Computed properties of BaSr2Zr2Nb2O12 (R3m)

BaSr2Zr2Nb2O12 was built from Sr3Zr2Nb2O12 (R-3m) by replacing 33.3% of the Sr by Ba in an ordered pattern.

The geometry is from PBEsol (Quantum ESPRESSO, 40 Ry cutoff) under symmetry constraints. Single-point runs followed with the hybrid PBE0 (VASP). Values from the machine-learned potential SevenNet-l3i5 follow a separate relaxation.

Computing times, on virtual CPUs of a shared server
Method | k-points | One run
PBEsol (Quantum ESPRESSO) | 4×4×4 | 2.6 min on 6 CPUs
r2SCAN (VASP) | 4×4×4 | not given
PBE0 (VASP) | 2×2×2 | not given
SevenNet-l3i5 | n/a | 1.7 s on 1 CPU
One run is the wall time to compute the 19-atom cell from scratch, at fixed geometry with those k-points, plus any analysis of its bands, orbitals and charges, which differs between methods.

A machine-learned potential finds that this structure, once disturbed, distorts and gains at least 7 meV per atom.

Method | Band gap (eV) | Formation energy (eV/atom) | Volume per atom (Å³)
PBEsol | 2.20 | −3.155 | 14.04
PBE0 | 4.29 | n/a | n/a
SevenNet-l3i5 | n/a | −2.983 | 14.77

In PBEsol the gap is direct; the valence edge is mainly O p; the conduction edge is mainly Nb d.

At 0 K, SevenNet-l3i5 finds it unstable, with imaginary vibration at the zone centre (down to 121i cm⁻¹).

The crystal is trigonal (R3m). Its primitive cell in extended XYZ format, in Å:
19
Lattice="2.8846 4.9963 0 -2.8846 4.9963 0 0 -3.3308 9.2565" pbc="T T T"
O 0 5.109 6.954
O 0 1.648 9.218
O 0 1.553 2.297
O 0 -1.651 4.652
O 1.54 4.22 2.297
O 1.43 0.825 4.652
O -1.54 2.442 6.954
O -1.427 -0.824 9.218
O -1.54 4.22 2.297
O -1.43 0.825 4.652
O 1.54 2.442 6.954
O 1.427 -0.824 9.218
Ba 0 6.662 2.338
Sr 0 0 0.004
Sr 0 0 6.948
Zr 0 3.331 1.228
Zr 0 3.331 8.014
Nb 0 6.662 5.757
Nb 0 0 3.543